Computed properties of CaFeCoP2 (I-4m2)

CaFeCoP2 was built from CaFeCoAs2 (I-4m2; itself made from CaFe2As2 by substitution) by replacing As by P.

How was it computed?
We optimised the atoms and lattice with plane-wave PBE in VASP, keeping the symmetry. We then ran r2SCAN (GPAW) on the result. For comparison we relaxed it with the machine-learned potential PET-OMat-S.

Computing times, on virtual CPUs of a shared server
Method | k-points | One run
PBE (VASP) | 10×10×10 | not given
r2SCAN (GPAW) | 10×10×10 | 5.5 min on 4 CPUs
PET-OMat-S | n/a | under 1 s on 1 CPU
One run is the wall time to compute the 5-atom cell from scratch, at fixed geometry with those k-points, plus any analysis of its bands, orbitals and charges, which differs between methods.

The density of states is a broadened average over interpolated bands, and can be 20% or more from the value at the Fermi level itself. The properties listed below are for a state with no moment on Co or Fe. The formation energy's elemental references include orthorhombic P.

What does the calculation predict?
Formation energy (eV/atom): PBE gives −0.862, PET-OMat-S gives −0.867
Volume per atom (Å³): PBE gives 14.32, PET-OMat-S gives 14.39
Bulk modulus (GPa): PET-OMat-S gives 69
Density of states at E_F (states/eV per atom): PBE gives 0.55, r2SCAN gives 0.41

It has no band gap in PBE, and the states at the Fermi level are mainly Fe d and Co d.

What is known of its stability?
At 0 K, PET-OMat-S finds no imaginary vibration in a supercell of 40 atoms.

Where are the atoms?
The crystal is tetragonal (I-4m2). Its primitive cell in JSON:
{"lattice_angstrom": [[0.0, -3.7891, 0.0], [-3.7891, 0.0, 0.0], [1.8945, -1.8945, -4.9866]], "species": ["Ca", "Fe", "Co", "P", "P"], "fractional": [[0.5, 0.5, 0.0], [0.25, 0.25, 0.5], [0.75, 0.75, 0.5], [0.8654, 0.1346, 0.2693], [0.1346, 0.8654, 0.7307]]}